Relaxed structures: Hf3TiAl2C2

Biaxial strain was applied to Hf3TiAl2C2 in the (0001) plane. Positive strain is tensile. Indices refer to the conventional cell of the ordered crystal (P-3m1). The atoms and the rest of the lattice relaxed, so that the only stress is the imposed one.

Hf3TiAl2C2 (P-3m1), relaxed in r2SCAN (VASP):
{"group": "P-3m1", "cell": {"a": 3.215, "c": 28.362}, "sites": [["Al", "2d", "1/3", "2/3", 0.3724], ["Al", "2d", "1/3", "2/3", 0.8727], ["C", "1a", 0, 0, 0], ["C", "1b", 0, 0, 0.5], ["C", "2c", 0, 0, 0.255], ["Hf", "2d", "1/3", "2/3", 0.0443], ["Hf", "2d", "1/3", "2/3", 0.2103], ["Hf", "2d", "1/3", "2/3", 0.5444], ["Ti", "2d", "1/3", "2/3", 0.7063]]}

Hf3TiAl2C2 (P-3m1), relaxed in PBEsol (VASP):
{"group": "P-3m1", "cell": {"a": 3.198, "c": 28.253}, "sites": [["Al", "2d", "1/3", "2/3", 0.3722], ["Al", "2d", "1/3", "2/3", 0.8726], ["C", "1a", 0, 0, 0], ["C", "1b", 0, 0, 0.5], ["C", "2c", 0, 0, 0.2554], ["Hf", "2d", "1/3", "2/3", 0.0442], ["Hf", "2d", "1/3", "2/3", 0.2107], ["Hf", "2d", "1/3", "2/3", 0.5444], ["Ti", "2d", "1/3", "2/3", 0.7063]]}

Hf3TiAl2C2 (P-3m1), relaxed in PBE (GPAW):
{"group": "P-3m1", "cell": {"a": 3.235, "c": 28.473}, "sites": [["Al", "2d", "1/3", "2/3", 0.3722], ["Al", "2d", "1/3", "2/3", 0.8726], ["C", "1a", 0, 0, 0], ["C", "1b", 0, 0, 0.5], ["C", "2c", 0, 0, 0.2555], ["Hf", "2d", "1/3", "2/3", 0.0444], ["Hf", "2d", "1/3", "2/3", 0.2104], ["Hf", "2d", "1/3", "2/3", 0.5446], ["Ti", "2d", "1/3", "2/3", 0.7063]]}

Hf3TiAl2C2 (P-3m1), -0.75% biaxial strain in the (0001) plane, relaxed in r2SCAN (VASP):
{"group": "P-3m1", "cell": {"a": 3.191, "c": 28.462}, "sites": [["Al", "2d", "1/3", "2/3", 0.3724], ["Al", "2d", "1/3", "2/3", 0.8727], ["C", "1a", 0, 0, 0], ["C", "1b", 0, 0, 0.5], ["C", "2c", 0, 0, 0.2551], ["Hf", "2d", "1/3", "2/3", 0.0443], ["Hf", "2d", "1/3", "2/3", 0.2102], ["Hf", "2d", "1/3", "2/3", 0.5444], ["Ti", "2d", "1/3", "2/3", 0.7063]]}

Hf3TiAl2C2 (P-3m1), -0.75% biaxial strain in the (0001) plane, relaxed in PBEsol (VASP):
{"group": "P-3m1", "cell": {"a": 3.174, "c": 28.362}, "sites": [["Al", "2d", "1/3", "2/3", 0.3722], ["Al", "2d", "1/3", "2/3", 0.8725], ["C", "1a", 0, 0, 0], ["C", "1b", 0, 0, 0.5], ["C", "2c", 0, 0, 0.2555], ["Hf", "2d", "1/3", "2/3", 0.0443], ["Hf", "2d", "1/3", "2/3", 0.2106], ["Hf", "2d", "1/3", "2/3", 0.5444], ["Ti", "2d", "1/3", "2/3", 0.7062]]}

Hf3TiAl2C2 (P-3m1), +0.75% biaxial strain in the (0001) plane, relaxed in r2SCAN (VASP):
{"group": "P-3m1", "cell": {"a": 3.239, "c": 28.262}, "sites": [["Al", "2d", "1/3", "2/3", 0.3724], ["Al", "2d", "1/3", "2/3", 0.8727], ["C", "1a", 0, 0, 0], ["C", "1b", 0, 0, 0.5], ["C", "2c", 0, 0, 0.2549], ["Hf", "2d", "1/3", "2/3", 0.0442], ["Hf", "2d", "1/3", "2/3", 0.2103], ["Hf", "2d", "1/3", "2/3", 0.5443], ["Ti", "2d", "1/3", "2/3", 0.7064]]}

Hf3TiAl2C2 (P-3m1), +0.75% biaxial strain in the (0001) plane, relaxed in PBEsol (VASP):
{"group": "P-3m1", "cell": {"a": 3.222, "c": 28.148}, "sites": [["Al", "2d", "1/3", "2/3", 0.3722], ["Al", "2d", "1/3", "2/3", 0.8726], ["C", "1a", 0, 0, 0], ["C", "1b", 0, 0, 0.5], ["C", "2c", 0, 0, 0.2553], ["Hf", "2d", "1/3", "2/3", 0.0442], ["Hf", "2d", "1/3", "2/3", 0.2107], ["Hf", "2d", "1/3", "2/3", 0.5443], ["Ti", "2d", "1/3", "2/3", 0.7064]]}

Hf3TiAl2C2 (P-3m1), +1.5% biaxial strain in the (0001) plane, relaxed in r2SCAN (VASP):
{"group": "P-3m1", "cell": {"a": 3.264, "c": 28.162}, "sites": [["Al", "2d", "1/3", "2/3", 0.3724], ["Al", "2d", "1/3", "2/3", 0.8728], ["C", "1a", 0, 0, 0], ["C", "1b", 0, 0, 0.5], ["C", "2c", 0, 0, 0.2548], ["Hf", "2d", "1/3", "2/3", 0.0442], ["Hf", "2d", "1/3", "2/3", 0.2104], ["Hf", "2d", "1/3", "2/3", 0.5443], ["Ti", "2d", "1/3", "2/3", 0.7064]]}

Hf3TiAl2C2 (P-3m1), +1.5% biaxial strain in the (0001) plane, relaxed in PBEsol (VASP):
{"group": "P-3m1", "cell": {"a": 3.246, "c": 28.044}, "sites": [["Al", "2d", "1/3", "2/3", 0.3723], ["Al", "2d", "1/3", "2/3", 0.8726], ["C", "1a", 0, 0, 0], ["C", "1b", 0, 0, 0.5], ["C", "2c", 0, 0, 0.2552], ["Hf", "2d", "1/3", "2/3", 0.0441], ["Hf", "2d", "1/3", "2/3", 0.2108], ["Hf", "2d", "1/3", "2/3", 0.5443], ["Ti", "2d", "1/3", "2/3", 0.7064]]}

Hf3TiAl2C2 (P-3m1), +1.5% biaxial strain in the (0001) plane, relaxed in PBE (GPAW):
{"group": "P-3m1", "cell": {"a": 3.283, "c": 28.258}, "sites": [["Al", "2d", "1/3", "2/3", 0.3722], ["Al", "2d", "1/3", "2/3", 0.8726], ["C", "1a", 0, 0, 0], ["C", "1b", 0, 0, 0.5], ["C", "2c", 0, 0, 0.2552], ["Hf", "2d", "1/3", "2/3", 0.0443], ["Hf", "2d", "1/3", "2/3", 0.2106], ["Hf", "2d", "1/3", "2/3", 0.5445], ["Ti", "2d", "1/3", "2/3", 0.7064]]}

Hf3TiAl2C2 (P-3m1), +1.5% biaxial strain in the (0001) plane, other dimensions held, relaxed in r2SCAN (VASP):
{"group": "P-3m1", "cell": {"a": 3.264, "c": 28.362}, "sites": [["Al", "2d", "1/3", "2/3", 0.3724], ["Al", "2d", "1/3", "2/3", 0.8728], ["C", "1a", 0, 0, 0], ["C", "1b", 0, 0, 0.5], ["C", "2c", 0, 0, 0.2547], ["Hf", "2d", "1/3", "2/3", 0.044], ["Hf", "2d", "1/3", "2/3", 0.2105], ["Hf", "2d", "1/3", "2/3", 0.5441], ["Ti", "2d", "1/3", "2/3", 0.7067]]}

Hf3TiAl2C2 (P-3m1), +1.5% biaxial strain in the (0001) plane, other dimensions held, relaxed in PBEsol (VASP):
{"group": "P-3m1", "cell": {"a": 3.246, "c": 28.253}, "sites": [["Al", "2d", "1/3", "2/3", 0.3723], ["Al", "2d", "1/3", "2/3", 0.8726], ["C", "1a", 0, 0, 0], ["C", "1b", 0, 0, 0.5], ["C", "2c", 0, 0, 0.2551], ["Hf", "2d", "1/3", "2/3", 0.0439], ["Hf", "2d", "1/3", "2/3", 0.2109], ["Hf", "2d", "1/3", "2/3", 0.544], ["Ti", "2d", "1/3", "2/3", 0.7067]]}
